Computed properties of Ta5C2N3 (Immm)

This crystal was built from Nb5C2N3 (Immm; itself made from NbN by substitution) by replacing Nb by Ta.

How was it computed?
Structure relaxed by PBE in the program VASP. Relaxed separately: the machine-learned potential MACE-MPA-0.

Computing times, on virtual CPUs of a shared server
Method | k-points | One run
PBE (VASP) | 10×10×10 | 3.9 min on 4 CPUs
MACE-MPA-0 | n/a | under 1 s on 1 CPU
One run is the wall time to compute the 10-atom cell from scratch, at fixed geometry with those k-points, plus any analysis of its bands, orbitals and charges, which differs between methods.

A machine-learned potential finds that this structure, once disturbed, distorts and gains at least 5 meV per atom. The density of states is a broadened average over interpolated bands, and can be 20% or more from the value at the Fermi level itself. The formation energy's elemental references include diamond-cubic C.

Where are the atoms?
data_Ta5C2N3
_symmetry_space_group_name_H-M 'Immm'
_symmetry_Int_Tables_number 71
_cell_length_a 3.137
_cell_length_b 4.417
_cell_length_c 15.892
_cell_angle_alpha 90
_cell_angle_beta 90
_cell_angle_gamma 90
loop_
_atom_site_label
_atom_site_fract_x
_atom_site_fract_y
_atom_site_fract_z
C1 0 0 0.0975
N1 0 0 0.2962
N2 0 0 0.5
Ta1 0.5 0 0.1919
Ta2 0 0.5 0.103
Ta3 0.5 0 0

What does the calculation predict?
Method | Formation energy (eV/atom) | Volume per atom (Å³) | Density of states at E_F (states/eV per atom)
PBE | −0.803 | 11.01 | 0.36
MACE-MPA-0 | −0.824 | 11.03 | n/a

It has no band gap in PBE, and the states at the Fermi level are mainly Ta d.

What is known of its stability?
At 0 K, MACE-MPA-0 finds it unstable, with imaginary vibration at the zone centre (down to 53i cm⁻¹).